Relaxed structures: MgTiNi4

In MgTiNi4, one Ni atom in 16 was replaced by Co, Cu or Au. All runs used one cell of 24 atoms, in which the atoms and the lattice relaxed.

MgTiNi4 (F-43m), relaxed in BEEF-vdW (VASP):
{"group": "F-43m", "cell": {"a": 6.771}, "sites": [["Mg", "4a", 0, 0, 0], ["Ni", "16e", 0.1252, 0.1252, 0.3748], ["Ti", "4d", 0.25, 0.25, 0.75]]}

MgTiNi4 (F-43m), relaxed in r2SCAN+rVV10 (our DFT code):
{"group": "F-43m", "cell": {"a": 6.651}, "sites": [["Mg", "4a", 0, 0, 0], ["Ni", "16e", 0.1252, 0.1252, 0.3748], ["Ti", "4d", 0.25, 0.25, 0.75]]}

MgTiNi4 (F-43m), relaxed in HSE06 (our DFT code):
{"group": "F-43m", "cell": {"a": 6.668}, "sites": [["Mg", "4a", 0, 0, 0], ["Ni", "16e", 0.1251, 0.1251, 0.3749], ["Ti", "4d", 0.25, 0.25, 0.75]]}

Co substituting for Ni in MgTiNi4 (F-43m), 1 in 16, relaxed in r2SCAN (our DFT code):
{"group": "R3m", "cell": {"a": 9.423, "c": 11.561}, "sites": [["Co", "3a", 0, 0, 0.3746], ["Mg", "3a", 0, 0, 0.0014], ["Mg", "9b", 0.1671, 0.3341, 0.3329], ["Ni", "9b", 0.0003, 0.5002, 0.375], ["Ni", "9b", 0.0835, 0.167, 0.5407], ["Ni", "9b", 0.1663, 0.0832, 0.2097], ["Ni", "18c", 0.0837, 0.4166, 0.5419], ["Ti", "3a", 0, 0, 0.7506], ["Ti", "9b", 0.1679, 0.3358, 0.0823]]}

Co substituting for Ni in MgTiNi4 (F-43m), 1 in 16, relaxed in PBEsol (our DFT code):
{"group": "R3m", "cell": {"a": 9.396, "c": 11.525}, "sites": [["Co", "3a", 0, 0, 0.3747], ["Mg", "3a", 0, 0, 0.0015], ["Mg", "9b", 0.1671, 0.3341, 0.3328], ["Ni", "9b", 0.0002, 0.5001, 0.375], ["Ni", "9b", 0.0835, 0.167, 0.5408], ["Ni", "9b", 0.1664, 0.0832, 0.2098], ["Ni", "18c", 0.0837, 0.4166, 0.5419], ["Ti", "3a", 0, 0, 0.7506], ["Ti", "9b", 0.1679, 0.3357, 0.0823]]}

Co substituting for Ni in MgTiNi4 (F-43m), 1 in 16, relaxed in BEEF-vdW (VASP):
{"group": "R3m", "cell": {"a": 9.565, "c": 11.729}, "sites": [["Co", "3a", 0, 0, 0.3748], ["Mg", "3a", 0, 0, 0.0014], ["Mg", "9b", 0.167, 0.3339, 0.3329], ["Ni", "9b", 0.0002, 0.5001, 0.375], ["Ni", "9b", 0.0834, 0.1669, 0.5408], ["Ni", "9b", 0.1664, 0.0832, 0.2098], ["Ni", "18c", 0.0836, 0.4166, 0.5418], ["Ti", "3a", 0, 0, 0.7506], ["Ti", "9b", 0.168, 0.336, 0.0822]]}

Co substituting for Ni in MgTiNi4 (F-43m), 1 in 16, relaxed in r2SCAN+rVV10 (our DFT code):
{"group": "R3m", "cell": {"a": 9.395, "c": 11.527}, "sites": [["Co", "3a", 0, 0, 0.3746], ["Mg", "3a", 0, 0, 0.0014], ["Mg", "9b", 0.1671, 0.3341, 0.3329], ["Ni", "9b", 0.0003, 0.5002, 0.3749], ["Ni", "9b", 0.0835, 0.167, 0.5408], ["Ni", "9b", 0.1663, 0.0832, 0.2097], ["Ni", "18c", 0.0837, 0.4166, 0.5419], ["Ti", "3a", 0, 0, 0.7506], ["Ti", "9b", 0.1678, 0.3357, 0.0823]]}

Co substituting for Ni in MgTiNi4 (F-43m), 1 in 16, relaxed in HSE06 (our DFT code):
{"group": "R3m", "cell": {"a": 9.414, "c": 11.557}, "sites": [["Co", "3a", 0, 0, 0.3747], ["Mg", "3a", 0, 0, 0.0019], ["Mg", "9b", 0.1671, 0.3342, 0.3328], ["Ni", "9b", 0.0003, 0.5001, 0.3752], ["Ni", "9b", 0.0834, 0.1668, 0.5404], ["Ni", "9b", 0.1664, 0.0832, 0.2098], ["Ni", "18c", 0.0836, 0.4165, 0.5419], ["Ti", "3a", 0, 0, 0.7514], ["Ti", "9b", 0.1684, 0.3368, 0.0819]]}

Cu substituting for Ni in MgTiNi4 (F-43m), 1 in 16, relaxed in r2SCAN (our DFT code):
{"group": "R3m", "cell": {"a": 9.463, "c": 11.551}, "sites": [["Cu", "3a", 0, 0, 0.3746], ["Mg", "3a", 0, 0, 0.9979], ["Mg", "9b", 0.1667, 0.3334, 0.334], ["Ni", "9b", 0.0005, 0.5002, 0.3746], ["Ni", "9b", 0.0837, 0.1674, 0.5422], ["Ni", "9b", 0.1667, 0.0833, 0.2068], ["Ni", "18c", 0.0833, 0.4164, 0.5418], ["Ti", "3a", 0, 0, 0.7495], ["Ti", "9b", 0.0056, 0.5028, 0.7515]]}

Cu substituting for Ni in MgTiNi4 (F-43m), 1 in 16, relaxed in PBEsol (our DFT code):
{"group": "R3m", "cell": {"a": 9.434, "c": 11.519}, "sites": [["Cu", "3a", 0, 0, 0.3745], ["Mg", "3a", 0, 0, 0.9979], ["Mg", "9b", 0.1667, 0.3334, 0.334], ["Ni", "9b", 0.0007, 0.5003, 0.3746], ["Ni", "9b", 0.0837, 0.1673, 0.5421], ["Ni", "9b", 0.1667, 0.0833, 0.2067], ["Ni", "18c", 0.0833, 0.4164, 0.5419], ["Ti", "3a", 0, 0, 0.7494], ["Ti", "9b", 0.0056, 0.5028, 0.7515]]}

Cu substituting for Ni in MgTiNi4 (F-43m), 1 in 16, relaxed in BEEF-vdW (VASP):
{"group": "R3m", "cell": {"a": 9.605, "c": 11.73}, "sites": [["Cu", "3a", 0, 0, 0.3744], ["Mg", "3a", 0, 0, 0.998], ["Mg", "9b", 0.1668, 0.3336, 0.334], ["Ni", "9b", 0.001, 0.5005, 0.3747], ["Ni", "9b", 0.0836, 0.1673, 0.542], ["Ni", "9b", 0.1668, 0.0834, 0.2065], ["Ni", "18c", 0.0833, 0.4165, 0.542], ["Ti", "3a", 0, 0, 0.7495], ["Ti", "9b", 0.0058, 0.5029, 0.7515]]}

Cu substituting for Ni in MgTiNi4 (F-43m), 1 in 16, relaxed in r2SCAN+rVV10 (our DFT code):
{"group": "R3m", "cell": {"a": 9.435, "c": 11.516}, "sites": [["Cu", "3a", 0, 0, 0.3746], ["Mg", "3a", 0, 0, 0.998], ["Mg", "9b", 0.1667, 0.3334, 0.3339], ["Ni", "9b", 0.0005, 0.5003, 0.3746], ["Ni", "9b", 0.0837, 0.1674, 0.5421], ["Ni", "9b", 0.1667, 0.0834, 0.2069], ["Ni", "18c", 0.0833, 0.4164, 0.5418], ["Ti", "3a", 0, 0, 0.7496], ["Ti", "9b", 0.0054, 0.5027, 0.7514]]}

Cu substituting for Ni in MgTiNi4 (F-43m), 1 in 16, relaxed in HSE06 (our DFT code):
{"group": "R3m", "cell": {"a": 9.464, "c": 11.556}, "sites": [["Cu", "3a", 0, 0, 0.374], ["Mg", "3a", 0, 0, 0.9971], ["Mg", "9b", 0.1668, 0.3336, 0.3342], ["Ni", "9b", 0.0013, 0.5006, 0.3745], ["Ni", "9b", 0.0836, 0.1671, 0.5416], ["Ni", "9b", 0.167, 0.0835, 0.2064], ["Ni", "18c", 0, 0.2502, 0.8752], ["Ti", "3a", 0, 0, 0.7495], ["Ti", "9b", 0.0079, 0.5039, 0.7525]]}

Au substituting for Ni in MgTiNi4 (F-43m), 1 in 16, relaxed in r2SCAN (our DFT code):
{"group": "R3m", "cell": {"a": 9.479, "c": 11.798}, "sites": [["Au", "3a", 0, 0, 0.3744], ["Mg", "3a", 0, 0, 0.9944], ["Mg", "9b", 0.1679, 0.3358, 0.3342], ["Ni", "9b", 0.0009, 0.5004, 0.3745], ["Ni", "9b", 0.0841, 0.1681, 0.5499], ["Ni", "9b", 0.1673, 0.0837, 0.1988], ["Ni", "18c", 0.0835, 0.4166, 0.5417], ["Ti", "3a", 0, 0, 0.7504], ["Ti", "9b", 0.0109, 0.5055, 0.7528]]}

Au substituting for Ni in MgTiNi4 (F-43m), 1 in 16, relaxed in PBEsol (our DFT code):
{"group": "R3m", "cell": {"a": 9.451, "c": 11.755}, "sites": [["Au", "3a", 0, 0, 0.3744], ["Mg", "3a", 0, 0, 0.9945], ["Mg", "9b", 0.1679, 0.3358, 0.3342], ["Ni", "9b", 0.001, 0.5005, 0.3746], ["Ni", "9b", 0.0841, 0.1681, 0.5496], ["Ni", "9b", 0.1674, 0.0837, 0.1991], ["Ni", "18c", 0.0835, 0.4167, 0.5418], ["Ti", "3a", 0, 0, 0.7503], ["Ti", "9b", 0.0105, 0.5053, 0.7526]]}

Au substituting for Ni in MgTiNi4 (F-43m), 1 in 16, relaxed in BEEF-vdW (VASP):
{"group": "R3m", "cell": {"a": 9.623, "c": 11.977}, "sites": [["Au", "3a", 0, 0, 0.3743], ["Mg", "3a", 0, 0, 0.9944], ["Mg", "9b", 0.168, 0.3359, 0.3342], ["Ni", "9b", 0.0011, 0.5006, 0.3746], ["Ni", "9b", 0.084, 0.1679, 0.5497], ["Ni", "9b", 0.1673, 0.0836, 0.1986], ["Ni", "18c", 0.0833, 0.4166, 0.5418], ["Ti", "3a", 0, 0, 0.7503], ["Ti", "9b", 0.011, 0.5055, 0.7529]]}

Au substituting for Ni in MgTiNi4 (F-43m), 1 in 16, relaxed in r2SCAN+rVV10 (our DFT code):
{"group": "R3m", "cell": {"a": 9.451, "c": 11.761}, "sites": [["Au", "3a", 0, 0, 0.3744], ["Mg", "3a", 0, 0, 0.9946], ["Mg", "9b", 0.1679, 0.3358, 0.3341], ["Ni", "9b", 0.001, 0.5005, 0.3746], ["Ni", "9b", 0.0841, 0.1682, 0.5498], ["Ni", "9b", 0.1674, 0.0837, 0.1989], ["Ni", "18c", 0.0835, 0.4166, 0.5417], ["Ti", "3a", 0, 0, 0.7506], ["Ti", "9b", 0.0105, 0.5053, 0.7526]]}

Au substituting for Ni in MgTiNi4 (F-43m), 1 in 16, relaxed in HSE06 (our DFT code):
{"group": "R3m", "cell": {"a": 9.471, "c": 11.809}, "sites": [["Au", "3a", 0, 0, 0.3746], ["Mg", "3a", 0, 0, 0.9933], ["Mg", "9b", 0.1678, 0.3355, 0.3345], ["Ni", "9b", 0.0008, 0.5004, 0.3745], ["Ni", "9b", 0.0837, 0.1675, 0.5504], ["Ni", "9b", 0.1671, 0.0835, 0.1984], ["Ni", "18c", 0.0001, 0.2501, 0.8747], ["Ti", "3a", 0, 0, 0.7493], ["Ti", "9b", 0.0125, 0.5063, 0.7537]]}
